Relaxed structures: Cs2MnFeC6N6

In Cs2MnFeC6N6, one C atom in 12 was replaced by B or P. All runs used one cell of 32 atoms, in which the atoms and the lattice relaxed.

Cs2MnFeC6N6 (I4/mmm), spin-polarized, relaxed in PBEsol (Quantum ESPRESSO):
{"group": "I4/mmm", "cell": {"a": 7.012, "c": 9.916}, "sites": [["C", "4e", 0, 0, 0.3121], ["C", "8h", 0.1879, 0.1879, 0.5], ["Cs", "4d", 0, 0.5, 0.25], ["Fe", "2b", 0, 0, 0.5], ["Mn", "2a", 0, 0, 0], ["N", "4e", 0, 0, 0.1927], ["N", "8h", 0.1927, 0.1927, 0]]}

B substituting for C in Cs2MnFeC6N6 (I4/mmm), 1 in 12, spin-polarized, relaxed in PBEsol (Quantum ESPRESSO):
32
Lattice="-4.9952 0 4.9559 -4.9952 0 -4.9559 0 -9.902 0" pbc="T T T"
C -4.943 -4.951 -3.108
N -5.049 0 -3.046
Cs -2.525 -7.39 -2.431
Cs -2.525 -2.512 -2.431
N -4.956 -4.951 -1.924
C -5.05 0 -1.863
C -5.017 -8.047 0
N -0.044 -7.986 0
N -4.96 -6.868 0
C -9.971 -6.801 0
Fe -9.863 -4.951 0
C -8.019 -4.951 0
N -6.837 -4.951 0
Mn -4.898 -4.951 0
N -3.075 -4.951 0
B -1.786 -4.951 0
C -9.971 -3.101 0
N -4.96 -3.034 0
C -5.017 -1.855 0
N -0.044 -1.916 0
N -8.111 0 0
C -6.927 0 0
Fe -5.049 0 0
C -3.172 0 0
N -1.988 0 0
Mn -0.054 0 0
N -4.956 -4.951 1.924
C -5.05 0 1.863
Cs -2.525 -7.39 2.431
Cs -2.525 -2.512 2.431
N -5.049 0 3.046
C -4.943 -4.951 3.108

P substituting for C in Cs2MnFeC6N6 (I4/mmm), 1 in 12, spin-polarized, relaxed in PBEsol (Quantum ESPRESSO):
32
Lattice="-4.9704 0.0647 4.901 -5.1083 0.1763 -5.0428 0.2344 -9.9292 0.1116" pbc="T T T"
Mn -5.106 0.154 -5.013
C -4.886 -4.769 -3.164
N -5.1 0.155 -3.093
Cs -2.477 -2.436 -2.422
Cs -7.349 -7.52 -2.218
N -4.91 -4.748 -1.983
C -4.825 -9.744 -1.797
C -8.063 -4.687 -0.166
C -9.775 -6.614 -0.098
Fe -9.883 -4.742 -0.132
N -6.884 -4.727 -0.126
Mn -4.928 -4.725 -0.064
N -5.009 -2.814 -0.052
N -8.121 0.144 -0.077
N -9.765 -7.798 -0.021
C -4.861 -7.834 0.035
N -4.976 -6.66 -0.043
N -3.239 -4.808 0.011
C 0.017 -3.129 0.015
N -0.049 -1.945 0.021
C -5.029 -1.635 -0.048
C -6.933 0.163 -0.041
N -1.725 -9.85 0.12
C -2.908 -9.756 0.086
Fe -4.808 -9.714 0.071
P -1.904 -5.541 0.35
C -4.784 -9.771 1.94
N -5.016 -4.751 1.869
Cs -7.367 -7.326 2.36
Cs -2.473 -2.458 2.439
C -4.923 -4.855 3.044
N -4.98 0.07 3.009
